Relaxed structures: Sr2AuCu

Films of Sr2AuCu were cut with (010) or (100) faces. Each has the bulk's composition, and bare surfaces. Indices refer to the conventional cell of the ordered crystal (P21/m). The in-plane lattice was held at the bulk's, and all atoms relaxed.

Sr2AuCu (P21/m), relaxed in vdW-DF (SIESTA):
{"group": "P2_1/m", "cell": {"a": 6.333, "b": 4.676, "c": 8.891, "beta": 110.56}, "sites": [["Au", "2e", 0.361, 0.25, 0.2151], ["Cu", "2e", 0.3615, 0.25, 0.7149], ["Sr", "2e", 0.2176, 0.75, 0.9288], ["Sr", "2e", 0.2191, 0.75, 0.4303]]}

The (010) surface of Sr2AuCu (P21/m), 8.9 Å film, relaxed in vdW-DF (SIESTA):
16
Lattice="8.9213 -0.0869 0 -2.2219 5.9297 0 0 0 19.6917" pbc="T T F"
Sr 3.408 1.176 6.401
Sr 6.733 4.093 6.383
Au 6.729 0.733 6.475
Cu 1.178 3.728 6.475
Cu 5.579 2.054 8.632
Au 0.01 5.054 8.62
Sr -0.005 1.703 8.722
Sr 3.331 4.626 8.73
Sr 3.368 1.217 10.962
Sr 6.705 4.14 10.97
Au 6.69 0.788 11.072
Cu 1.121 3.789 11.06
Cu 5.522 2.114 13.216
Au -0.03 5.11 13.216
Sr -0.034 1.75 13.308
Sr 3.291 4.667 13.291

The (100) surface of Sr2AuCu (P21/m), 11.5 Å film, relaxed in r2SCAN (our DFT code):
16
Lattice="4.5129 0 0 0 8.8013 0 0 0 22.638" pbc="T T F"
Cu 3.385 1.072 6.745
Sr 3.385 6.861 6.703
Sr 1.128 3.307 7.132
Au 1.128 0.126 7.643
Au 3.385 4.458 9.211
Sr 3.385 1.245 9.699
Sr 1.128 6.661 10.082
Cu 1.128 3.496 10.354
Cu 3.385 7.701 12.283
Sr 3.385 4.535 12.556
Sr 1.128 1.15 12.939
Au 1.128 6.739 13.427
Au 3.385 2.27 14.995
Sr 3.385 7.89 15.506
Cu 1.128 1.323 15.893
Sr 1.128 4.336 15.935

The (100) surface of Sr2AuCu (P21/m), 11.5 Å film, relaxed in PBEsol (our DFT code):
16
Lattice="4.461 0 0 0 8.6776 0 0 0 22.638" pbc="T T F"
Cu 3.346 1.078 6.788
Sr 3.346 6.763 6.793
Sr 1.115 3.275 7.199
Au 1.115 0.129 7.688
Au 3.346 4.404 9.228
Sr 3.346 1.223 9.719
Sr 1.115 6.575 10.107
Cu 1.115 3.444 10.362
Cu 3.346 7.595 12.276
Sr 3.346 4.464 12.531
Sr 1.115 1.139 12.919
Au 1.115 6.635 13.41
Au 3.346 2.233 14.95
Sr 3.346 7.764 15.439
Sr 1.115 4.277 15.845
Cu 1.115 1.283 15.85

The (100) surface of Sr2AuCu (P21/m), 11.5 Å film, relaxed in vdW-DF (SIESTA):
16
Lattice="4.6762 0 0 0 8.9216 0 0 0 22.638" pbc="T T F"
Cu 3.507 1.217 6.476
Sr 3.507 6.956 6.69
Sr 1.169 3.441 7.12
Au 1.169 0.15 7.572
Au 3.507 4.604 9.162
Sr 3.507 1.271 9.638
Sr 1.169 6.785 10.072
Cu 1.169 3.473 10.441
Cu 3.507 7.877 12.197
Sr 3.507 4.565 12.566
Sr 1.169 1.157 13
Au 1.169 6.746 13.476
Au 3.507 2.278 15.066
Sr 3.507 7.909 15.518
Sr 1.169 4.393 15.948
Cu 1.169 1.211 16.162
